Orthorhombic CrTiCN from first principles

The starting structure is that of TiN (Fm-3m), with 1/2 of the Ti replaced by Cr and 1/2 of the N replaced by C in one ordered arrangement.

How was it computed?
VASP relaxed the cell in PBE, with PBE PAW potentials (C, N, Ti_sv, Cr_pv), a 520 eV cutoff, Gaussian smearing of 0.1 eV. That geometry also served for r2SCAN+rVV10 (VASP). A copy was also relaxed with the machine-learned potential PET-OMat-S.

Computing times, on virtual CPUs of a shared server
Method | k-points | One run
PBE (VASP) | 12×7×7 | 3 min on 6 CPUs
r2SCAN+rVV10 (VASP) | 12×7×7 | 18 min on 6 CPUs
PET-OMat-S | n/a | under 1 s on 1 CPU
One run is the wall time to compute the 8-atom cell from scratch, at fixed geometry with those k-points, plus any analysis of its bands, orbitals and charges, which differs between methods.

The relaxed crystal lies within 0.1 Å of the higher symmetry P4/mmm. In a test of crystals so near a higher symmetry, about one in twenty had stopped over 1 meV per atom short of its minimum. The density of states is a broadened average over interpolated bands, and can be 20% or more from the value at the Fermi level itself. The formation energy's elemental references include diamond-cubic C. Bulk CrTiCN was computed with one antiparallel order, which can lower its symmetry. At its relaxed geometry under PBE, the parallel order ends about 195 meV per magnetic atom higher, and no other order was tried.

What does the calculation predict?
Property | Method and value
Formation energy (eV/atom) | PBE gives −0.731, PET-OMat-S gives −0.684
Volume per atom (Å³) | PBE gives 9.42, PET-OMat-S gives 9.51
Bulk modulus (GPa) | PET-OMat-S gives 208
Density of states within 0.4 eV of E_F (states/eV per atom) | PBE gives 0.20, r2SCAN+rVV10 gives 0.07

It has no band gap in PBE, and the states at the Fermi level are mainly Cr d.

What is known of its stability?
At 0 K, PET-OMat-S finds it unstable, with imaginary vibration at the zone centre (down to 90i cm⁻¹).

Where are the atoms?
data_CrTiCN
_symmetry_space_group_name_H-M 'Pmmm'
_symmetry_Int_Tables_number 47
_cell_length_a 2.976
_cell_length_b 3.033
_cell_length_c 4.176
_cell_angle_alpha 90
_cell_angle_beta 90
_cell_angle_gamma 90
loop_
_atom_site_label
_atom_site_fract_x
_atom_site_fract_y
_atom_site_fract_z
C1 0 0 0.5
N1 0.5 0.5 0
Ti1 0.5 0.5 0.5
Cr1 0 0 0